Computed properties of Sc3AlInN5 (Cm)

This crystal was built from Sc3In2N5 (C2/m; itself made from ScN by substitution) by replacing 50% of the In by Al in an ordered pattern.

The geometry is from PBEsol (420 eV cutoff) under symmetry constraints. Single-point runs followed with the hybrid B3LYP. Values from the machine-learned potential PET-MAD-S 1.6 follow a separate relaxation.

data_Sc3AlInN5
_symmetry_space_group_name_H-M 'Cm'
_symmetry_Int_Tables_number 8
_cell_length_a 10.312
_cell_length_b 3.147
_cell_length_c 7.7
_cell_angle_alpha 90
_cell_angle_beta 119.25
_cell_angle_gamma 90
loop_
_atom_site_label
_atom_site_fract_x
_atom_site_fract_y
_atom_site_fract_z
N1 0.7957 0 0.2048
N2 0.6035 0 0.3879
N3 0.3968 0 0.5825
N4 0.1948 0 0.807
N5 0.0089 0 0.0172
Sc1 0.6004 0 0.9057
Sc2 0.4012 0 0.105
Sc3 0.9992 0 0.4961
Al1 0.2001 0 0.2962
In1 0.7994 0 0.6978

Band gap (eV): PBEsol gives 1.11, B3LYP gives 2.75
Formation energy (eV/atom): PBEsol gives −1.387, PET-MAD-S 1.6 gives −1.549
Volume per atom (Å³): PBEsol gives 10.90, PET-MAD-S 1.6 gives 10.99
Mean static permittivity: PBEsol gives 42.4
Bulk modulus (GPa): PBEsol gives 207, PET-MAD-S 1.6 gives 203
Harmonic-mean electron mass (m_e): PBEsol gives 0.500

In PBEsol the gap is indirect; the valence edge is mainly N p; the conduction edge is mainly Sc d.

At 0 K, PBEsol finds no imaginary vibration at the zone centre. Its PBEsol energy of mixing from Sc3In2N5 and Sc3Al2N5 in the C2/m structure is +24 meV/atom.

Computing times, on virtual CPUs of a shared Intel Xeon (Granite Rapids) server
Method | k-points | One run
PBEsol | 8×8×8 | 2.6 min on 1 CPU
r2SCAN | 8×8×8 | 2.7 min on 2 CPUs
B3LYP | 4×4×4 | 2.6 min on 2 CPUs
PET-MAD-S 1.6 | n/a | under 1 s on 1 CPU
One run is the wall time to compute the 10-atom cell from scratch, at fixed geometry with those k-points, plus any analysis of its bands, orbitals and charges, which differs between methods.